Computed properties of Sr2Hf2Pb2As (Cc)

Sr2Hf2Pb2As was derived from Sr2Hf2Pb2Bi (Cc; itself made from La4Pb2Bi by substitution) by replacing Bi by As.

The geometry is from PBE (VASP, 450 eV cutoff) under symmetry constraints. Values from the machine-learned potential PET-OMAD-S follow a separate relaxation.

Computing times, on virtual CPUs of a shared server
Method | k-points | One run
PBE (VASP) | 4×4×6 | 2.6 min on 8 CPUs
MS2 (VASP) | 4×4×6 | 12 min on 8 CPUs
PET-OMAD-S | n/a | under 1 s on 1 CPU
One run is the wall time to compute the 14-atom cell from scratch, at fixed geometry with those k-points, plus any analysis of its bands, orbitals and charges, which differs between methods.

The density of states is a broadened average over interpolated bands, and can be 20% or more from the value at the Fermi level itself.

The crystal is monoclinic (Cc). Its primitive cell in POSCAR format:
Sr2Hf2Pb2As
1.0
2.4058 -7.0545 4.4015
2.4058 7.0545 4.4015
-6.4593 0 0.1176
Sr Hf Pb As
4 4 4 2
Direct
0.0478 0.5547 0.3266
0.8344 0.6796 0.7534
0.5547 0.0478 0.8266
0.6796 0.8344 0.2534
0.3591 0.3704 0.6304
0.2722 0.9977 0.2059
0.3704 0.3591 0.1304
0.9977 0.2722 0.7059
0.9977 0.1387 0.1419
0.2396 0.6409 0.9314
0.1387 0.9977 0.6419
0.6409 0.2396 0.4314
0.4645 0.6527 0.5103
0.6527 0.4645 0.0103

At 0 K, PET-OMAD-S finds no imaginary vibration in a supercell of 28 atoms.

Property | PBE | PET-OMAD-S
Formation energy (eV/atom) | −0.401 | −0.449
Volume per atom (Å³) | 28.94 | 27.52
Bulk modulus (GPa) | n/a | 47
Density of states within 0.4 eV of E_F (states/eV per atom) | 0.65 | n/a

It has no band gap in PBE, and the states at the Fermi level are mainly Hf d.